Relaxed structures: BaMoO4

In BaMoO4, one Mo atom in 4 was replaced by Co, Ni or Pd. All runs used one cell of 24 atoms, in which the atoms and the lattice relaxed.

Co substituting for Mo in BaMoO4 (I41/a), 1 in 4, spin-polarized, relaxed in HSE06:
24
Lattice="-2.8209 -2.7696 -6.4456 2.8209 2.7696 -6.4456 5.6014 -5.4987 0" pbc="T T T"
O 1.5 -0.621 -10.659
O 4.138 -4.957 -10.513
Ba 5.612 -2.739 -9.64
O 3.432 -6.711 -8.769
O 2.15 -4.306 -8.769
O 3.441 -1.302 -8.687
O 2.181 1.323 -8.687
O 0.629 -1.313 -7.451
O 4.982 -4.159 -7.389
Mo 0.017 0.001 -6.452
Mo 5.604 0.019 -6.452
Ba 2.767 -8.245 -6.439
Ba 2.814 -2.773 -6.439
O 4.301 -6.111 -5.457
O 1.28 -4.907 -5.457
O 4.26 -0.596 -5.507
O 1.361 0.616 -5.507
O 1.301 -2.129 -4.214
O 4.264 -3.291 -4.067
Co 5.612 -2.739 -3.253
Ba 2.811 0.01 -3.262
Mo -0.01 -2.759 -3.229
O 2.172 -1.436 -1.006
O 3.42 -4.089 -0.944

Co substituting for Mo in BaMoO4 (I41/a), 1 in 4, spin-polarized, relaxed in PBEsol (doubtful):
24
Lattice="-2.7553 -2.7537 -6.3694 2.7553 2.7537 -6.3694 5.5118 -5.5087 0" pbc="T T T"
O 1.432 -0.637 -10.553
O 3.964 -4.862 -10.478
Co 2.756 -5.508 -9.546
Ba 5.512 -2.755 -9.535
O 3.404 -6.714 -8.613
O 2.109 -4.303 -8.613
O 3.393 -1.323 -8.57
O 2.118 1.323 -8.57
O 0.654 -1.322 -7.372
O 4.896 -4.167 -7.328
Ba 2.727 -8.227 -6.369
Ba 2.785 -2.789 -6.369
Mo 0.025 0.001 -6.37
Mo 5.486 -0.001 -6.37
O 4.219 -6.146 -5.364
O 1.294 -4.871 -5.364
O 4.141 -0.633 -5.415
O 1.37 0.633 -5.415
O 1.324 -2.118 -4.183
O 4.304 -3.401 -4.109
Mo 0 -2.754 -3.192
Ba 2.756 0 -3.205
O 3.371 -4.096 -0.958
O 2.102 -1.432 -1.003

Co substituting for Mo in BaMoO4 (I41/a), 1 in 4, spin-polarized, relaxed in r2SCAN:
24
Lattice="-2.8198 -2.7626 -6.419 2.8198 2.7626 -6.419 5.6018 -5.4874 0" pbc="T T T"
O 1.496 -0.633 -10.637
O 4.127 -4.966 -10.474
Co 2.791 -5.497 -9.61
Ba 5.611 -2.734 -9.613
O 3.474 -6.708 -8.69
O 2.109 -4.286 -8.69
O 3.454 -1.307 -8.645
O 2.166 1.326 -8.645
O 4.977 -4.146 -7.386
O 0.654 -1.32 -7.432
Ba 2.771 -8.216 -6.419
Ba 2.812 -2.778 -6.419
Mo 0.025 0.004 -6.433
Mo 5.595 0.015 -6.433
O 4.249 -0.616 -5.482
O 1.371 0.635 -5.482
O 4.302 -6.098 -5.422
O 1.281 -4.896 -5.422
O 1.305 -2.111 -4.218
O 4.276 -3.266 -4.055
Mo -0.009 -2.753 -3.222
Ba 2.81 0.009 -3.249
O 3.425 -4.085 -0.967
O 2.147 -1.424 -1.013

Co substituting for Mo in BaMoO4 (I41/a), 1 in 4, spin-polarized, relaxed in r2SCAN+rVV10:
24
Lattice="-2.808 -2.7464 -6.3719 2.808 2.7464 -6.3719 5.5743 -5.4511 0" pbc="T T T"
O 1.489 -0.64 -10.569
O 4.109 -4.928 -10.4
Co 2.777 -5.462 -9.536
Ba 5.585 -2.715 -9.548
O 3.465 -6.666 -8.613
O 2.089 -4.257 -8.613
O 3.45 -1.299 -8.573
O 2.145 1.32 -8.573
O 0.667 -1.317 -7.386
O 4.948 -4.117 -7.342
Ba 2.754 -8.156 -6.372
Ba 2.8 -2.767 -6.372
Mo 0.031 0.003 -6.387
Mo 5.564 0.018 -6.387
O 4.283 -6.065 -5.375
O 1.27 -4.858 -5.375
O 4.225 -0.623 -5.436
O 1.37 0.644 -5.436
O 1.298 -2.085 -4.197
O 4.253 -3.249 -4.028
Mo -0.01 -2.736 -3.199
Ba 2.798 0.01 -3.225
O 3.414 -4.059 -0.97
O 2.12 -1.409 -1.014

Ni substituting for Mo in BaMoO4 (I41/a), 1 in 4, spin-polarized, relaxed in HSE06:
24
Lattice="-2.7893 -2.7974 -6.4511 2.7893 2.7974 -6.4511 5.6064 -5.6228 0" pbc="T T T"
O 1.505 -0.658 -10.669
O 4.314 -5.09 -10.355
Mo 2.796 -0.007 -9.669
Ba 5.599 -2.818 -9.575
O 2.286 -4.113 -9.04
O 3.444 -1.299 -8.668
O 2.149 1.285 -8.668
O 0.504 -1.298 -7.474
O 4.896 -4.248 -7.332
Ba -2.718 -2.789 -6.462
Ba 2.732 -2.82 -6.462
Mo 5.594 -5.589 -6.443
Mo 5.605 -0.048 -6.443
O 4.209 -0.656 -5.574
O 1.383 0.642 -5.574
O 4.325 -6.207 -5.392
O 1.296 -5.025 -5.392
O 1.298 -2.153 -4.218
O 4.096 -3.344 -3.904
Ba 2.796 -0.007 -3.323
Ni 5.599 -2.818 -3.249
O 6.124 -4.321 -2.588
O 2.3 -1.513 -1.023
O 3.514 -4.186 -0.881

Ni substituting for Mo in BaMoO4 (I41/a), 1 in 4, spin-polarized, relaxed in PBEsol:
24
Lattice="-2.7678 -2.7688 -6.3424 2.7678 2.7688 -6.3424 5.5452 -5.5473 0" pbc="T T T"
O 1.48 -0.685 -10.516
O 4.175 -4.966 -10.335
Ba 5.543 -2.776 -9.466
Mo 2.77 -0.002 -9.511
O 2.199 -4.145 -8.713
O 3.453 -1.293 -8.506
O 2.088 1.288 -8.506
O 0.617 -1.313 -7.355
O 4.866 -4.206 -7.271
Ba -2.749 -2.751 -6.345
Ba 2.754 -2.792 -6.345
Mo 0.013 0.01 -6.338
Mo 5.527 -0.015 -6.338
O 4.172 -0.667 -5.411
O 1.368 0.663 -5.411
O 4.259 -6.185 -5.316
O 1.291 -4.905 -5.316
O 1.292 -2.089 -4.174
O 4.143 -3.355 -3.992
Ni 5.543 -2.776 -3.182
Ba 2.77 -0.002 -3.215
O 6.118 -4.176 -2.37
O 2.156 -1.46 -1.013
O 3.452 -4.115 -0.929

Ni substituting for Mo in BaMoO4 (I41/a), 1 in 4, spin-polarized, relaxed in r2SCAN:
24
Lattice="-2.7848 -2.7879 -6.4174 2.7848 2.7879 -6.4174 5.5843 -5.5905 0" pbc="T T T"
O 1.496 -0.673 -10.628
O 4.221 -5.048 -10.43
Ba 5.581 -2.799 -9.568
Mo 2.788 -0.004 -9.621
O 2.256 -4.165 -8.852
O 3.458 -1.298 -8.615
O 2.119 1.291 -8.615
O 0.583 -1.318 -7.435
O 4.911 -4.238 -7.339
Mo 5.592 -5.578 -6.412
Ba -2.756 -2.774 -6.421
Ba 2.764 -2.809 -6.421
Mo 5.569 -0.02 -6.412
O 4.201 -0.651 -5.494
O 1.376 0.643 -5.494
O 4.293 -6.209 -5.381
O 1.299 -4.965 -5.381
O 1.297 -2.122 -4.21
O 4.156 -3.338 -4.012
Ba 2.788 -0.004 -3.262
Ni 5.581 -2.799 -3.224
O 6.121 -4.221 -2.435
O 2.209 -1.477 -1.018
O 3.466 -4.147 -0.922

Ni substituting for Mo in BaMoO4 (I41/a), 1 in 4, spin-polarized, relaxed in r2SCAN+rVV10:
24
Lattice="-2.7666 -2.7717 -6.3732 2.7666 2.7717 -6.3732 5.5516 -5.5619 0" pbc="T T T"
O 1.489 -0.686 -10.563
O 4.207 -5.03 -10.368
Mo 2.771 -0.005 -9.552
Ba 5.547 -2.786 -9.501
O 2.257 -4.131 -8.792
O 3.452 -1.289 -8.542
O 2.09 1.279 -8.542
O 0.586 -1.316 -7.39
O 4.874 -4.215 -7.293
Mo 5.564 -5.548 -6.366
Ba -2.731 -2.751 -6.379
Ba 2.74 -2.802 -6.379
Mo 5.53 -0.024 -6.366
O 4.164 -0.661 -5.453
O 1.379 0.652 -5.453
O 4.271 -6.18 -5.329
O 1.29 -4.934 -5.329
O 1.287 -2.095 -4.189
O 4.12 -3.313 -3.995
Ni 5.547 -2.786 -3.207
Ba 2.771 -0.005 -3.238
O 6.071 -4.212 -2.419
O 2.19 -1.465 -1.017
O 3.454 -4.127 -0.92

Pd substituting for Mo in BaMoO4 (I41/a), 1 in 4, relaxed in HSE06:
24
Lattice="-2.8036 -2.8052 -6.4349 2.8036 2.8052 -6.4349 5.6095 -5.6128 0" pbc="T T T"
O 4.13 -4.922 -10.636
O 1.498 -0.652 -10.637
Pd 2.805 -5.612 -9.645
Ba 5.609 -2.807 -9.62
O 3.498 -6.941 -8.664
O 2.113 -4.283 -8.664
O 3.455 -1.306 -8.673
O 2.154 1.305 -8.673
O 4.953 -4.299 -7.397
O 0.64 -1.314 -7.422
Mo 0.009 -5.604 -6.435
Ba 2.815 -2.789 -6.434
Mo -0.008 -0.008 -6.435
Ba 2.793 2.788 -6.434
O 4.293 -0.636 -5.473
O 1.316 0.635 -5.473
O 4.299 -6.275 -5.449
O 1.312 -4.95 -5.449
O 4.285 -3.497 -4.201
O 1.307 -2.155 -4.202
Mo 0.001 -2.806 -3.221
Ba 2.804 -0.001 -3.25
O 3.461 -4.12 -0.962
O 2.164 -1.493 -0.987

Pd substituting for Mo in BaMoO4 (I41/a), 1 in 4, relaxed in PBEsol:
24
Lattice="-2.7818 -2.7827 -6.3427 2.7818 2.7827 -6.3427 5.565 -5.5667 0" pbc="T T T"
O 4.099 -4.834 -10.518
O 1.477 -0.677 -10.508
Pd 2.783 -5.566 -9.508
Ba 5.565 -2.784 -9.484
O 3.52 -6.884 -8.504
O 2.045 -4.249 -8.504
O 3.458 -1.305 -8.525
O 2.107 1.304 -8.525
O 4.883 -4.249 -7.312
O 0.665 -1.31 -7.34
Mo 0.008 -5.562 -6.343
Mo 5.558 -5.571 -6.343
Ba 2.789 -2.773 -6.343
Ba 2.776 2.772 -6.343
O 4.244 -0.663 -5.377
O 1.32 0.662 -5.377
O 4.259 -6.251 -5.343
O 1.307 -4.882 -5.343
O 4.248 -3.516 -4.175
O 1.306 -2.106 -4.166
Mo 0 -2.783 -3.175
Ba 2.782 0 -3.202
O 3.464 -4.101 -0.969
O 2.118 -1.473 -0.998

Pd substituting for Mo in BaMoO4 (I41/a), 1 in 4, relaxed in r2SCAN:
24
Lattice="-2.8018 -2.8034 -6.4052 2.8018 2.8034 -6.4052 5.606 -5.6092 0" pbc="T T T"
O 4.127 -4.894 -10.61
O 1.494 -0.668 -10.602
Pd 2.804 -5.609 -9.6
Ba 5.605 -2.805 -9.577
O 3.523 -6.936 -8.6
O 2.085 -4.281 -8.6
O 3.469 -1.308 -8.618
O 2.136 1.307 -8.618
O 4.932 -4.292 -7.377
O 0.654 -1.316 -7.402
Mo 0.01 -5.601 -6.406
Mo 5.597 -5.616 -6.406
Ba 2.81 -2.79 -6.405
Ba 2.795 2.789 -6.405
O 4.294 -6.285 -5.407
O 1.314 -4.932 -5.407
O 4.286 -0.652 -5.437
O 1.319 0.651 -5.437
O 4.282 -3.519 -4.205
O 1.309 -2.136 -4.197
Mo 0.001 -2.804 -3.207
Ba 2.802 -0.001 -3.233
O 3.477 -4.121 -0.972
O 2.149 -1.489 -0.997

Pd substituting for Mo in BaMoO4 (I41/a), 1 in 4, relaxed in r2SCAN+rVV10:
24
Lattice="-2.7875 -2.7893 -6.3524 2.7875 2.7893 -6.3524 5.5771 -5.5808 0" pbc="T T T"
O 4.099 -4.853 -10.536
O 1.487 -0.679 -10.524
Pd 2.789 -5.58 -9.52
Ba 5.577 -2.791 -9.5
O 3.521 -6.895 -8.515
O 2.057 -4.266 -8.515
O 3.465 -1.301 -8.539
O 2.111 1.3 -8.539
O 4.894 -4.271 -7.326
O 0.665 -1.31 -7.349
Mo 0.01 -5.573 -6.353
Mo 5.568 -5.588 -6.353
Ba 2.796 -2.777 -6.352
Ba 2.78 2.776 -6.352
O 4.272 -6.267 -5.352
O 1.307 -4.894 -5.352
O 4.263 -0.662 -5.384
O 1.313 0.661 -5.384
O 4.266 -3.518 -4.184
O 1.302 -2.112 -4.172
Mo 0.001 -2.79 -3.181
Ba 2.788 -0.001 -3.206
O 3.472 -4.1 -0.973
O 2.124 -1.48 -0.997
